Relaxed structures: GaNbO4

A uniaxial stress strained GaNbO4 along [110]. Positive strain is tensile. The atoms and the rest of the lattice relaxed, so that the only stress is the imposed one.

GaNbO4 (F-43m), relaxed in N12 (VASP):
{"group": "F-43m", "cell": {"a": 8.381}, "sites": [["Ga", "4a", 0, 0, 0], ["Nb", "4d", 0.25, 0.25, 0.75], ["O", "16e", 0.1247, 0.1247, 0.8753]]}

GaNbO4 (F-43m), relaxed in LAK (VASP):
{"group": "F-43m", "cell": {"a": 8.531}, "sites": [["Ga", "4a", 0, 0, 0], ["Nb", "4c", 0.25, 0.25, 0.25], ["O", "16e", 0.1239, 0.1239, 0.1239]]}

GaNbO4 (F-43m), -0.75% uniaxial strain along [110], relaxed in r2SCAN (our DFT code):
{"group": "Imm2", "cell": {"a": 5.917, "b": 5.965, "c": 8.477}, "sites": [["Ga", "2a", 0, 0, 0.001], ["Nb", "2b", 0, 0.5, 0.2493], ["O", "4c", 0.2484, 0, 0.8753], ["O", "4d", 0, 0.2486, 0.1246]]}

GaNbO4 (F-43m), -0.75% uniaxial strain along [110], relaxed in PBEsol (our DFT code):
{"group": "Imm2", "cell": {"a": 5.919, "b": 5.967, "c": 8.48}, "sites": [["Ga", "2a", 0, 0, 0.001], ["Nb", "2b", 0, 0.5, 0.2493], ["O", "4c", 0.2488, 0, 0.8751], ["O", "4d", 0, 0.249, 0.1248]]}

GaNbO4 (F-43m), -0.75% uniaxial strain along [110], relaxed in N12 (VASP):
{"group": "Imm2", "cell": {"a": 5.882, "b": 5.933, "c": 8.422}, "sites": [["Ga", "2a", 0, 0, 0.9987], ["Nb", "2b", 0, 0.5, 0.7506], ["O", "4c", 0.2488, 0, 0.1251], ["O", "4d", 0, 0.2494, 0.8753]]}

GaNbO4 (F-43m), -0.75% uniaxial strain along [110], relaxed in LAK (VASP):
{"group": "Imm2", "cell": {"a": 5.987, "b": 6.031, "c": 8.581}, "sites": [["Ga", "2a", 0, 0, 0.0006], ["Nb", "2b", 0, 0.5, 0.2493], ["O", "4c", 0.2477, 0, 0.8758], ["O", "4d", 0, 0.2475, 0.1242]]}

GaNbO4 (F-43m), +0.75% uniaxial strain along [110], relaxed in r2SCAN (our DFT code):
{"group": "Imm2", "cell": {"a": 5.958, "b": 6.006, "c": 8.384}, "sites": [["Ga", "2a", 0, 0, 0.999], ["Nb", "2b", 0, 0.5, 0.7507], ["O", "4c", 0.249, 0, 0.1243], ["O", "4d", 0, 0.2492, 0.8759]]}

GaNbO4 (F-43m), +0.75% uniaxial strain along [110], relaxed in PBEsol (our DFT code):
{"group": "Imm2", "cell": {"a": 5.96, "b": 6.008, "c": 8.387}, "sites": [["Ga", "2a", 0, 0, 0.001], ["Nb", "2b", 0, 0.5, 0.2493], ["O", "4c", 0.2494, 0, 0.8756], ["O", "4d", 0, 0.2496, 0.1243]]}

GaNbO4 (F-43m), +0.75% uniaxial strain along [110], relaxed in LAK (VASP):
{"group": "Imm2", "cell": {"a": 6.039, "b": 6.078, "c": 8.47}, "sites": [["Ga", "2a", 0, 0, 0.9995], ["Nb", "2b", 0, 0.5, 0.7506], ["O", "4c", 0.2484, 0, 0.1236], ["O", "4d", 0, 0.2481, 0.8763]]}

GaNbO4 (F-43m), +1.5% uniaxial strain along [110], relaxed in r2SCAN (our DFT code):
{"group": "Imm2", "cell": {"a": 5.954, "b": 6.051, "c": 8.337}, "sites": [["Ga", "2a", 0, 0, 0.998], ["Nb", "2b", 0, 0.5, 0.7514], ["O", "4c", 0.2492, 0, 0.1241], ["O", "4d", 0, 0.2495, 0.8762]]}

GaNbO4 (F-43m), +1.5% uniaxial strain along [110], relaxed in PBEsol (our DFT code):
{"group": "Imm2", "cell": {"a": 5.957, "b": 6.053, "c": 8.339}, "sites": [["Ga", "2a", 0, 0, 0.0021], ["Nb", "2b", 0, 0.5, 0.2486], ["O", "4c", 0.2496, 0, 0.8757], ["O", "4d", 0, 0.25, 0.1239]]}

GaNbO4 (F-43m), +1.5% uniaxial strain along [110], relaxed in N12 (VASP):
{"group": "Imm2", "cell": {"a": 5.913, "b": 6.015, "c": 8.293}, "sites": [["Ga", "2a", 0, 0, 0.9973], ["Nb", "2b", 0, 0.5, 0.7513], ["O", "4c", 0.2494, 0, 0.1245], ["O", "4d", 0, 0.2505, 0.8761]]}

GaNbO4 (F-43m), +1.5% uniaxial strain along [110], relaxed in LAK (VASP):
{"group": "Imm2", "cell": {"a": 6.036, "b": 6.123, "c": 8.424}, "sites": [["Ga", "2a", 0, 0, 0.9985], ["Nb", "2b", 0, 0.5, 0.7513], ["O", "4c", 0.2486, 0, 0.1234], ["O", "4d", 0, 0.2485, 0.8767]]}

GaNbO4 (F-43m), +1.5% uniaxial strain along [110], other dimensions held, relaxed in r2SCAN (our DFT code):
{"group": "Imm2", "cell": {"a": 5.962, "b": 6.051, "c": 8.431}, "sites": [["Ga", "2a", 0, 0, 0.9982], ["Nb", "2b", 0, 0.5, 0.7512], ["O", "4c", 0.2492, 0, 0.1245], ["O", "4d", 0, 0.2495, 0.8758]]}

GaNbO4 (F-43m), +1.5% uniaxial strain along [110], other dimensions held, relaxed in PBEsol (our DFT code):
{"group": "Imm2", "cell": {"a": 5.964, "b": 6.053, "c": 8.434}, "sites": [["Ga", "2a", 0, 0, 0.0018], ["Nb", "2b", 0, 0.5, 0.2488], ["O", "4c", 0.2496, 0, 0.8753], ["O", "4d", 0, 0.25, 0.1244]]}

GaNbO4 (F-43m), +1.5% uniaxial strain along [110], other dimensions held, relaxed in N12 (VASP):
{"group": "Imm2", "cell": {"a": 5.926, "b": 6.015, "c": 8.381}, "sites": [["Ga", "2a", 0, 0, 0.9978], ["Nb", "2b", 0, 0.5, 0.7511], ["O", "4c", 0.2495, 0, 0.1249], ["O", "4d", 0, 0.2504, 0.8756]]}

GaNbO4 (F-43m), +1.5% uniaxial strain along [110], other dimensions held, relaxed in LAK (VASP):
{"group": "Imm2", "cell": {"a": 6.032, "b": 6.123, "c": 8.531}, "sites": [["Ga", "2a", 0, 0, 0.9981], ["Nb", "2b", 0, 0.5, 0.7512], ["O", "4c", 0.2483, 0, 0.1241], ["O", "4d", 0, 0.2486, 0.8763]]}
